Relaxed structures: Cu6Ge

In Cu6Ge, every Ge atom was replaced by Ga, Sn or Pb. Each began in the structure of Cu6Ge, and the atoms and the lattice relaxed within its symmetry.

Cu6Ge (R-3m), unstable to distortion according to a learned potential, relaxed in BEEF-vdW (VASP):
{"group": "R-3m", "cell": {"a": 4.17, "c": 17.904}, "sites": [["Cu", "6c", 0, 0, 0.1434], ["Cu", "6c", 0, 0, 0.2856], ["Cu", "6c", 0, 0, 0.431], ["Ge", "3a", 0, 0, 0]]}

Cu6Ga (R-3m), unstable to distortion according to a learned potential, relaxed in PBEsol (VASP):
{"group": "R-3m", "cell": {"a": 4.054, "c": 17.392}, "sites": [["Cu", "6c", 0, 0, 0.1433], ["Cu", "6c", 0, 0, 0.2851], ["Cu", "6c", 0, 0, 0.43], ["Ga", "3a", 0, 0, 0]]}

Cu6Ga (R-3m), unstable to distortion according to a learned potential, relaxed in BEEF-vdW (VASP):
{"group": "R-3m", "cell": {"a": 4.158, "c": 17.843}, "sites": [["Cu", "6c", 0, 0, 0.1432], ["Cu", "6c", 0, 0, 0.2851], ["Cu", "6c", 0, 0, 0.4299], ["Ga", "3a", 0, 0, 0]]}

Cu6Sn (R-3m), unstable to distortion according to a learned potential, relaxed in BEEF-vdW (VASP):
{"group": "R-3m", "cell": {"a": 4.255, "c": 18.603}, "sites": [["Cu", "6c", 0, 0, 0.1446], ["Cu", "6c", 0, 0, 0.2778], ["Cu", "6c", 0, 0, 0.4321], ["Sn", "3a", 0, 0, 0]]}

Cu6Pb (R-3m), relaxed in PBEsol (VASP):
{"group": "R-3m", "cell": {"a": 4.093, "c": 19.759}, "sites": [["Cu", "6c", 0, 0, 0.1422], ["Cu", "6c", 0, 0, 0.2636], ["Cu", "6c", 0, 0, 0.4386], ["Pb", "3a", 0, 0, 0]]}

Cu6Pb (R-3m), relaxed in BEEF-vdW (VASP):
{"group": "R-3m", "cell": {"a": 4.194, "c": 20.79}, "sites": [["Cu", "6c", 0, 0, 0.1423], ["Cu", "6c", 0, 0, 0.2606], ["Cu", "6c", 0, 0, 0.4401], ["Pb", "3a", 0, 0, 0]]}

Cu6Sn (R-3m), held on the lattice of Cu6Ge, relaxed in r2SCAN (our DFT code):
{"group": "R-3m", "cell": {"a": 4.076, "c": 17.513}, "sites": [["Cu", "6c", 0, 0, 0.1453], ["Cu", "6c", 0, 0, 0.2798], ["Cu", "6c", 0, 0, 0.4313], ["Sn", "3a", 0, 0, 0]]}

Cu6Sn (R-3m), held on the lattice of Cu6Ge, relaxed in PBEsol (VASP):
{"group": "R-3m", "cell": {"a": 4.065, "c": 17.462}, "sites": [["Cu", "6c", 0, 0, 0.1453], ["Cu", "6c", 0, 0, 0.28], ["Cu", "6c", 0, 0, 0.4313], ["Sn", "3a", 0, 0, 0]]}

Cu6Sn (R-3m), held on the lattice of Cu6Ge, relaxed in BEEF-vdW (VASP):
{"group": "R-3m", "cell": {"a": 4.17, "c": 17.904}, "sites": [["Cu", "6c", 0, 0, 0.1453], ["Cu", "6c", 0, 0, 0.28], ["Cu", "6c", 0, 0, 0.4312], ["Sn", "3a", 0, 0, 0]]}
